Relaxed structures: InAlGe

In InAlGe, every Al atom was replaced by P, Ga or As. Each began in the structure of InAlGe, and the atoms and the lattice relaxed within its symmetry.

InAlGe (P63/mmc), unstable to distortion according to a learned potential, relaxed in PBE+D3 (VASP):
{"group": "P6_3/mmc", "cell": {"a": 4.362, "c": 8.312}, "sites": [["Al", "2c", "1/3", "2/3", 0.25], ["Ge", "2d", "1/3", "2/3", 0.75], ["In", "2a", 0, 0, 0]]}

InAlGe (P63/mmc), unstable to distortion according to a learned potential, relaxed in r2SCAN+D3(BJ) (VASP) (doubtful: it relaxed to a cell whose proportions differ from the given one's by over 8%):
{"group": "P6_3/mmc", "cell": {"a": 4.267, "c": 8.739}, "sites": [["Al", "2c", "1/3", "2/3", 0.25], ["Ge", "2d", "1/3", "2/3", 0.75], ["In", "2a", 0, 0, 0]]}

InPGe (P63/mmc), unstable to distortion according to a learned potential, relaxed in PBEsol (our DFT code):
{"group": "P6_3/mmc", "cell": {"a": 4.337, "c": 7.738}, "sites": [["Ge", "2d", "1/3", "2/3", 0.75], ["In", "2a", 0, 0, 0], ["P", "2c", "1/3", "2/3", 0.25]]}

InPGe (P63/mmc), unstable to distortion according to a learned potential, relaxed in PBE+D3 (VASP):
{"group": "P6_3/mmc", "cell": {"a": 4.337, "c": 8.26}, "sites": [["Ge", "2d", "1/3", "2/3", 0.75], ["In", "2a", 0, 0, 0], ["P", "2c", "1/3", "2/3", 0.25]]}

InPGe (P63/mmc), unstable to distortion according to a learned potential, relaxed in r2SCAN+D3(BJ) (VASP):
{"group": "P6_3/mmc", "cell": {"a": 4.292, "c": 8.253}, "sites": [["Ge", "2d", "1/3", "2/3", 0.75], ["In", "2a", 0, 0, 0], ["P", "2c", "1/3", "2/3", 0.25]]}

InGaGe (P63/mmc), unstable to distortion according to a learned potential, relaxed in PBEsol (our DFT code):
{"group": "P6_3/mmc", "cell": {"a": 4.333, "c": 8.219}, "sites": [["Ga", "2c", "1/3", "2/3", 0.25], ["Ge", "2d", "1/3", "2/3", 0.75], ["In", "2a", 0, 0, 0]]}

InGaGe (P63/mmc), unstable to distortion according to a learned potential, relaxed in PBE+D3 (VASP):
{"group": "P6_3/mmc", "cell": {"a": 4.388, "c": 8.33}, "sites": [["Ga", "2c", "1/3", "2/3", 0.25], ["Ge", "2d", "1/3", "2/3", 0.75], ["In", "2a", 0, 0, 0]]}

InGaGe (P63/mmc), unstable to distortion according to a learned potential, relaxed in r2SCAN+D3(BJ) (VASP) (doubtful: it relaxed to a cell whose proportions differ from the given one's by over 8%):
{"group": "P6_3/mmc", "cell": {"a": 4.245, "c": 8.894}, "sites": [["Ga", "2c", "1/3", "2/3", 0.25], ["Ge", "2d", "1/3", "2/3", 0.75], ["In", "2a", 0, 0, 0]]}

InGaGe (P63/mmc), held on the lattice of InAlGe, relaxed in PBEsol (our DFT code):
{"group": "P6_3/mmc", "cell": {"a": 4.347, "c": 8.085}, "sites": [["Ga", "2c", "1/3", "2/3", 0.25], ["Ge", "2d", "1/3", "2/3", 0.75], ["In", "2a", 0, 0, 0]]}

InGaGe (P63/mmc), held on the lattice of InAlGe, relaxed in PBE+D3 (VASP):
{"group": "P6_3/mmc", "cell": {"a": 4.362, "c": 8.312}, "sites": [["Ga", "2c", "1/3", "2/3", 0.25], ["Ge", "2d", "1/3", "2/3", 0.75], ["In", "2a", 0, 0, 0]]}

InGaGe (P63/mmc), held on the lattice of InAlGe, relaxed in r2SCAN+D3(BJ) (VASP) (doubtful: it relaxed to a cell whose proportions differ from the given one's by over 8%):
{"group": "P6_3/mmc", "cell": {"a": 4.267, "c": 8.736}, "sites": [["Ga", "2c", "1/3", "2/3", 0.25], ["Ge", "2d", "1/3", "2/3", 0.75], ["In", "2a", 0, 0, 0]]}
